Relaxed structures: TaNbCu3Al3

In TaNbCu3Al3, every Al atom was replaced by Ti, Ru, Ag or In. Each began in the structure of TaNbCu3Al3, and the atoms and the lattice relaxed within its symmetry.

TaNbCu3Al3 (P4mm), relaxed in LDA (VASP):
{"group": "P4mm", "cell": {"a": 3.812, "c": 7.826}, "sites": [["Al", "1a", 0, 0, 0.53], ["Al", "2c", 0, 0.5, 0.2443], ["Cu", "1b", 0.5, 0.5, 0.9642], ["Cu", "2c", 0, 0.5, 0.7546], ["Nb", "1a", 0, 0, 0.985], ["Ta", "1b", 0.5, 0.5, 0.523]]}

TaNbCu3Al3 (P4mm), relaxed in r2SCAN+SOC (our DFT code):
{"group": "P4mm", "cell": {"a": 3.845, "c": 7.918}, "sites": [["Al", "1a", 0, 0, 0.527], ["Al", "2c", 0, 0.5, 0.245], ["Cu", "1b", 0.5, 0.5, 0.9672], ["Cu", "2c", 0, 0.5, 0.7543], ["Nb", "1a", 0, 0, 0.9852], ["Ta", "1b", 0.5, 0.5, 0.522]]}

TaNbCu3Al3 (P4mm), relaxed in MS-PBEl (VASP):
{"group": "P4mm", "cell": {"a": 3.859, "c": 7.884}, "sites": [["Al", "1a", 0, 0, 0.5299], ["Al", "2c", 0, 0.5, 0.2438], ["Cu", "1b", 0.5, 0.5, 0.9667], ["Cu", "2c", 0, 0.5, 0.7545], ["Nb", "1a", 0, 0, 0.9833], ["Ta", "1b", 0.5, 0.5, 0.5234]]}

TaNbCu3Ti3 (P4mm), relaxed in PBEsol (our DFT code):
{"group": "P4mm", "cell": {"a": 3.928, "c": 7.716}, "sites": [["Cu", "1b", 0.5, 0.5, 0.9793], ["Cu", "2c", 0, 0.5, 0.7607], ["Nb", "1a", 0, 0, 0.9852], ["Ta", "1b", 0.5, 0.5, 0.5149], ["Ti", "1a", 0, 0, 0.5151], ["Ti", "2c", 0, 0.5, 0.2421]]}

TaNbCu3Ti3 (P4mm), relaxed in HSE06 (our DFT code):
{"group": "P4mm", "cell": {"a": 4.061, "c": 7.489}, "sites": [["Cu", "1b", 0.5, 0.5, 0.984], ["Cu", "2c", 0, 0.5, 0.7613], ["Nb", "1a", 0, 0, 0.9847], ["Ta", "1b", 0.5, 0.5, 0.5129], ["Ti", "1a", 0, 0, 0.5054], ["Ti", "2c", 0, 0.5, 0.2452]]}

TaNbCu3Ru3 (P4mm), relaxed in PBEsol (our DFT code):
{"group": "P4mm", "cell": {"a": 3.852, "c": 7.418}, "sites": [["Cu", "1b", 0.5, 0.5, 0.9901], ["Cu", "2c", 0, 0.5, 0.7562], ["Nb", "1a", 0, 0, 0.0113], ["Ru", "1a", 0, 0, 0.5112], ["Ru", "2c", 0, 0.5, 0.2389], ["Ta", "1b", 0.5, 0.5, 0.4972]]}

TaNbCu3Ru3 (P4mm), relaxed in HSE06 (our DFT code):
{"group": "P4mm", "cell": {"a": 3.918, "c": 7.333}, "sites": [["Cu", "1b", 0.5, 0.5, 0.9893], ["Cu", "2c", 0, 0.5, 0.7566], ["Nb", "1a", 0, 0, 0.0216], ["Ru", "1a", 0, 0, 0.5129], ["Ru", "2c", 0, 0.5, 0.2385], ["Ta", "1b", 0.5, 0.5, 0.486]]}

TaNbCu3Ag3 (P4mm), relaxed in PBEsol (our DFT code):
{"group": "P4mm", "cell": {"a": 4.251, "c": 6.573}, "sites": [["Ag", "1a", 0, 0, 0.5202], ["Ag", "2c", 0, 0.5, 0.2433], ["Cu", "1b", 0.5, 0.5, 0.969], ["Cu", "2c", 0, 0.5, 0.7584], ["Nb", "1a", 0, 0, 0.9729], ["Ta", "1b", 0.5, 0.5, 0.5344]]}

TaNbCu3Ag3 (P4mm), relaxed in HSE06 (our DFT code):
{"group": "P4mm", "cell": {"a": 4.318, "c": 6.563}, "sites": [["Ag", "1a", 0, 0, 0.5201], ["Ag", "2c", 0, 0.5, 0.243], ["Cu", "1b", 0.5, 0.5, 0.9692], ["Cu", "2c", 0, 0.5, 0.7586], ["Nb", "1a", 0, 0, 0.9727], ["Ta", "1b", 0.5, 0.5, 0.5349]]}

TaNbCu3In3 (P4mm), unstable to distortion according to a learned potential, relaxed in PBEsol (our DFT code):
{"group": "P4mm", "cell": {"a": 4.08, "c": 8.071}, "sites": [["Cu", "1b", 0.5, 0.5, 0.9381], ["Cu", "2c", 0, 0.5, 0.7638], ["In", "1a", 0, 0, 0.5489], ["In", "2c", 0, 0.5, 0.2353], ["Nb", "1a", 0, 0, 0.9703], ["Ta", "1b", 0.5, 0.5, 0.5445]]}

TaNbCu3In3 (P4mm), unstable to distortion according to a learned potential, relaxed in LDA (VASP):
{"group": "P4mm", "cell": {"a": 4.046, "c": 8.013}, "sites": [["Cu", "1b", 0.5, 0.5, 0.9367], ["Cu", "2c", 0, 0.5, 0.7635], ["In", "1a", 0, 0, 0.55], ["In", "2c", 0, 0.5, 0.2359], ["Nb", "1a", 0, 0, 0.9709], ["Ta", "1b", 0.5, 0.5, 0.5436]]}

TaNbCu3In3 (P4mm), unstable to distortion according to a learned potential, relaxed in r2SCAN+SOC (our DFT code):
{"group": "P4mm", "cell": {"a": 4.1, "c": 8.144}, "sites": [["Cu", "1b", 0.5, 0.5, 0.9354], ["Cu", "2c", 0, 0.5, 0.7638], ["In", "1a", 0, 0, 0.5505], ["In", "2c", 0, 0.5, 0.236], ["Nb", "1a", 0, 0, 0.971], ["Ta", "1b", 0.5, 0.5, 0.5435]]}

TaNbCu3In3 (P4mm), unstable to distortion according to a learned potential, relaxed in MS-PBEl (VASP):
{"group": "P4mm", "cell": {"a": 4.093, "c": 8.123}, "sites": [["Cu", "1b", 0.5, 0.5, 0.9369], ["Cu", "2c", 0, 0.5, 0.7629], ["In", "1a", 0, 0, 0.5493], ["In", "2c", 0, 0.5, 0.2364], ["Nb", "1a", 0, 0, 0.9703], ["Ta", "1b", 0.5, 0.5, 0.545]]}

TaNbCu3In3 (P4mm), unstable to distortion according to a learned potential, relaxed in HSE06 (our DFT code):
{"group": "P4mm", "cell": {"a": 4.102, "c": 8.18}, "sites": [["Cu", "1b", 0.5, 0.5, 0.9408], ["Cu", "2c", 0, 0.5, 0.7637], ["In", "1a", 0, 0, 0.5507], ["In", "2c", 0, 0.5, 0.2346], ["Nb", "1a", 0, 0, 0.9717], ["Ta", "1b", 0.5, 0.5, 0.5403]]}

TaNbCu3Ru3 (P4mm), held on the lattice of TaNbCu3Al3, relaxed in r2SCAN (our DFT code):
{"group": "P4mm", "cell": {"a": 3.845, "c": 7.917}, "sites": [["Cu", "1b", 0.5, 0.5, 0.9934], ["Cu", "2c", 0, 0.5, 0.754], ["Nb", "1a", 0, 0, 0.0194], ["Ru", "1a", 0, 0, 0.5085], ["Ru", "2c", 0, 0.5, 0.2396], ["Ta", "1b", 0.5, 0.5, 0.4915]]}

TaNbCu3Ru3 (P4mm), held on the lattice of TaNbCu3Al3, relaxed in PBEsol (our DFT code):
{"group": "P4mm", "cell": {"a": 3.835, "c": 7.882}, "sites": [["Cu", "1b", 0.5, 0.5, 0.9955], ["Cu", "2c", 0, 0.5, 0.7535], ["Nb", "1a", 0, 0, 0.018], ["Ru", "1a", 0, 0, 0.5072], ["Ru", "2c", 0, 0.5, 0.2398], ["Ta", "1b", 0.5, 0.5, 0.4926]]}

TaNbCu3Ru3 (P4mm), held on the lattice of TaNbCu3Al3, relaxed in HSE06 (our DFT code):
{"group": "P4mm", "cell": {"a": 3.854, "c": 7.965}, "sites": [["Cu", "1b", 0.5, 0.5, 0.9961], ["Cu", "2c", 0, 0.5, 0.7524], ["Nb", "1a", 0, 0, 0.0312], ["Ru", "1a", 0, 0, 0.5049], ["Ru", "2c", 0, 0.5, 0.2404], ["Ta", "1b", 0.5, 0.5, 0.482]]}
